Relaxed structures: SrSnO3

Biaxial strain was applied to SrSnO3 in the (001) plane. Positive strain is tensile. The atoms and the rest of the lattice relaxed, so that the only stress is the imposed one.

SrSnO3 (P4/mbm), unstable to distortion according to a learned potential, relaxed in PBE (VASP):
{"group": "P4/mbm", "cell": {"a": 5.745, "c": 4.18}, "sites": [["O", "2a", 0, 0, 0], ["O", "4h", 0.1956, 0.3044, 0.5], ["Sn", "2b", 0, 0, 0.5], ["Sr", "2d", 0, 0.5, 0]]}

SrSnO3 (P4/mbm), -0.75% biaxial strain in the (001) plane, relaxed in PBE (VASP):
{"group": "P4/mbm", "cell": {"a": 5.702, "c": 4.203}, "sites": [["O", "2a", 0, 0, 0], ["O", "4h", 0.1935, 0.3065, 0.5], ["Sn", "2b", 0, 0, 0.5], ["Sr", "2d", 0, 0.5, 0]]}

SrSnO3 (P4/mbm), -1.5% biaxial strain in the (001) plane, relaxed in PBE (VASP):
{"group": "P4/mbm", "cell": {"a": 5.658, "c": 4.227}, "sites": [["O", "2a", 0, 0, 0], ["O", "4h", 0.1912, 0.3088, 0.5], ["Sn", "2b", 0, 0, 0.5], ["Sr", "2d", 0, 0.5, 0]]}

SrSnO3 (P4/mbm), -2.25% biaxial strain in the (001) plane, relaxed in PBE (VASP):
{"group": "P4/mbm", "cell": {"a": 5.615, "c": 4.252}, "sites": [["O", "2a", 0, 0, 0], ["O", "4h", 0.1888, 0.3112, 0.5], ["Sn", "2b", 0, 0, 0.5], ["Sr", "2d", 0, 0.5, 0]]}

SrSnO3 (P4/mbm), -2.25% biaxial strain in the (001) plane, other dimensions held, relaxed in PBE (VASP):
{"group": "P4/mbm", "cell": {"a": 5.615, "c": 4.18}, "sites": [["O", "2a", 0, 0, 0], ["O", "4h", 0.1906, 0.3094, 0.5], ["Sn", "2b", 0, 0, 0.5], ["Sr", "2d", 0, 0.5, 0]]}
